Crystal record: ScCuAgAl3 (P63/mmc)

This crystal was derived from ScCu2Al3 (P6/mmm) by replacing 50% of the Cu by Ag in an ordered pattern.

Method
r2SCAN: meta-GGA DFT (VASP), gave the structure
HSE06: hybrid DFT (VASP), at the r2SCAN geometry
PET-OMAD-S: machine-learned potential, relaxed for itself

Computing times, on virtual CPUs of a shared AMD EPYC server
Method | k-points | One run
r2SCAN (VASP) | 7×7×4 | not given
r2SCAN (GPAW) | 7×7×4 | 2.9 min on 8 CPUs
OFR2 (VASP) | 7×7×4 | not given
revTPSS (VASP) | 7×7×4 | not given
HSE06 (VASP) | 6×6×4 | not given
PET-OMAD-S | n/a | under 1 s on 1 CPU
One run is the wall time to compute the 12-atom cell from scratch, at fixed geometry with those k-points, plus any analysis of its bands, orbitals and charges, which differs between methods. HSE06 (VASP) takes its exact exchange from every second k-point along each axis.

A machine-learned potential finds that this structure, once disturbed, distorts and gains at least 58 meV per atom. HSE06 tends to make a metal's bands too wide and its moments too large, so a GGA is often nearer to measurement. The density of states is a broadened average over interpolated bands, and can be 20% or more from the value at the Fermi level itself. The k-mesh alone can make changes of about 3% in the density of states, so its trend here is hardly resolved.

Properties
Method | Formation energy (eV/atom) | Volume per atom (Å³) | Bulk modulus (GPa) | Density of states within 0.4 eV of E_F (states/eV per atom)
r2SCAN | −0.286 | 16.75 | n/a | 0.29
HSE06 | n/a | n/a | n/a | 0.21
PET-OMAD-S | −0.278 | 16.57 | 100 | n/a

It has no band gap in r2SCAN. It has none in HSE06 either.

Stability
At 0 K, PET-OMAD-S finds no imaginary vibration in a supercell of 48 atoms.

Structure
The crystal is hexagonal (P63/mmc). Its primitive cell in POSCAR format:
ScCuAgAl3
1.0
5.2775 0 0
-2.6388 4.5705 0
0 0 8.3334
Al Sc Ag Cu
6 2 2 2
Direct
0.5 0 0.25
0.5 0 0.75
0.5 0.5 0.25
0.5 0.5 0.75
0 0.5 0.25
0 0.5 0.75
0 0 0
0 0 0.5
0.3333 0.6667 0
0.6667 0.3333 0.5
0.3333 0.6667 0.5
0.6667 0.3333 0